Relaxed structures: Sc2InAlO6

In Sc2InAlO6, one In atom in 4 was replaced by Mo, Sn or W. All runs used one cell of 40 atoms, in which the atoms and the lattice relaxed.

Mo substituting for In in Sc2InAlO6 (R3), 1 in 4, spin-polarized, relaxed in PBE (VASP):
{"group": "R3", "cell": {"a": 10.543, "c": 14.116}, "sites": [["Al", "3a", 0, 0, 0.1502], ["Al", "9b", 0.0015, 0.5006, 0.1506], ["In", "9b", 0.1663, 0.8327, 0.9746], ["Mo", "3a", 0, 0, 0.6519], ["O", "9b", 0.0007, 0.6409, 0.2434], ["O", "9b", 0.0038, 0.1439, 0.2451], ["O", "9b", 0.0131, 0.8456, 0.0861], ["O", "9b", 0.0153, 0.3482, 0.087], ["O", "9b", 0.0231, 0.1843, 0.5792], ["O", "9b", 0.1518, 0.6667, 0.0856], ["O", "9b", 0.166, 0.1488, 0.7511], ["O", "9b", 0.1671, 0.4741, 0.5772], ["Sc", "3a", 0, 0, 0.3609], ["Sc", "3a", 0, 0, 0.8553], ["Sc", "9b", 0.0037, 0.501, 0.3594], ["Sc", "9b", 0.1677, 0.8318, 0.188]]}

Sn substituting for In in Sc2InAlO6 (R3), 1 in 4, spin-polarized, relaxed in PBE (VASP):
{"group": "R3", "cell": {"a": 10.6, "c": 14.208}, "sites": [["Al", "3a", 0, 0, 0.1511], ["Al", "9b", 0.1667, 0.8332, 0.4842], ["In", "9b", 0.0004, 0.4999, 0.6398], ["O", "9b", 0.0018, 0.1421, 0.2448], ["O", "9b", 0.0046, 0.6442, 0.2462], ["O", "9b", 0.0138, 0.3467, 0.0862], ["O", "9b", 0.015, 0.8481, 0.0867], ["O", "9b", 0.0236, 0.1985, 0.5778], ["O", "9b", 0.1541, 0.6677, 0.0874], ["O", "9b", 0.1687, 0.1571, 0.7554], ["O", "9b", 0.171, 0.4779, 0.5786], ["Sc", "3a", 0, 0, 0.3605], ["Sc", "3a", 0, 0, 0.852], ["Sc", "9b", 0.0024, 0.5015, 0.8522], ["Sc", "9b", 0.1674, 0.8321, 0.6942], ["Sn", "3a", 0, 0, 0.6359]]}

W substituting for In in Sc2InAlO6 (R3), 1 in 4, spin-polarized, relaxed in PBE (VASP):
{"group": "R3", "cell": {"a": 10.541, "c": 14.126}, "sites": [["Al", "3a", 0, 0, 0.1499], ["Al", "9b", 0.002, 0.5006, 0.1506], ["In", "9b", 0.1659, 0.8324, 0.9746], ["O", "9b", 0.0002, 0.8186, 0.4189], ["O", "9b", 0.0008, 0.6405, 0.2432], ["O", "9b", 0.0036, 0.1438, 0.245], ["O", "9b", 0.0129, 0.8453, 0.086], ["O", "9b", 0.0158, 0.3485, 0.0871], ["O", "9b", 0.022, 0.1823, 0.5794], ["O", "9b", 0.1663, 0.4734, 0.5771], ["O", "9b", 0.1667, 0.1481, 0.7512], ["Sc", "3a", 0, 0, 0.3607], ["Sc", "3a", 0, 0, 0.8559], ["Sc", "9b", 0.0048, 0.5011, 0.3591], ["Sc", "9b", 0.1669, 0.8317, 0.1877], ["W", "3a", 0, 0, 0.6535]]}
